Relaxed structures: Nb2IrS6

Sheets with different numbers of layers were taken from layered Nb2IrS6, stacked as in the bulk. Each sheet stands free in vacuum, and its atoms and in-plane lattice relaxed.

Nb2IrS6 (C2/m), relaxed in rev-vdW-DF2 (VASP):
{"group": "C2/m", "cell": {"a": 12.177, "b": 3.401, "c": 9.585, "beta": 119.28}, "sites": [["Ir", "2a", 0, 0, 0], ["Nb", "4i", 0.1522, 0.5, 0.3042], ["S", "4i", 0.0102, 0, 0.7514], ["S", "4i", 0.1582, 0.5, 0.0606], ["S", "4i", 0.1765, 0.5, 0.5865]]}

A sheet of Nb2IrS6 (C2/m), 1 layer, relaxed in r2SCAN+D3(BJ) (VASP):
9
Lattice="8.6994 0.0097 0 -0.6707 3.3398 0 0 0 16.2285" pbc="T T F"
S 6.221 2.987 6.528
S 0.432 1.824 6.602
S 3.689 0.741 6.719
Ir 0 0 8.114
Nb 5.809 1.166 8.122
Nb 2.22 2.183 8.107
S 4.34 2.609 9.509
S 7.597 1.525 9.626
S 1.807 0.363 9.7

A sheet of Nb2IrS6 (C2/m), 1 layer, relaxed in rev-vdW-DF2 (VASP):
9
Lattice="8.6438 0.0042 0 -0.6684 3.3288 0 0 0 16.2285" pbc="T T F"
S 6.177 2.972 6.499
S 0.424 1.817 6.575
S 3.667 0.736 6.713
Ir 0 0 8.114
Nb 5.781 1.161 8.115
Nb 2.194 2.172 8.114
S 4.308 2.597 9.516
S 1.799 0.361 9.729
S 7.552 1.516 9.653

A sheet of Nb2IrS6 (C2/m), 2 layers, relaxed in r2SCAN+D3(BJ) (VASP):
18
Lattice="8.6907 0.008 0 -0.6706 3.3396 0 0 0 22.2326" pbc="T T F"
S 6.216 2.985 6.515
S 0.439 1.825 6.582
S 3.689 0.741 6.706
Ir 0.008 0.002 8.094
Nb 5.804 1.165 8.109
Nb 2.219 2.183 8.095
S 4.339 2.608 9.497
S 7.599 1.526 9.604
S 1.809 0.363 9.686
S 5.555 1.115 12.547
S 7.785 3.3 12.629
S 2.355 2.21 12.736
Nb 1.56 0.313 14.124
Ir 7.356 1.477 14.139
Nb 4.475 2.636 14.137
S 3.676 0.738 15.527
S 0.477 1.833 15.718
S 6.254 2.993 15.651

A sheet of Nb2IrS6 (C2/m), 2 layers, relaxed in rev-vdW-DF2 (VASP):
18
Lattice="8.6397 0.0022 0 -0.6689 3.3311 0 0 0 22.2326" pbc="T T F"
S 6.178 2.973 6.487
S 0.436 1.82 6.559
S 3.673 0.738 6.701
Ir 0.009 0.002 8.094
Nb 5.785 1.162 8.104
Nb 2.2 2.175 8.104
S 4.315 2.599 9.508
S 7.562 1.518 9.634
S 1.806 0.363 9.718
S 5.514 1.107 12.515
S 7.729 3.285 12.598
S 2.336 2.202 12.724
Nb 1.535 0.308 14.129
Ir 7.311 1.468 14.139
Nb 4.451 2.626 14.129
S 3.647 0.732 15.531
S 0.473 1.828 15.746
S 6.215 2.981 15.674
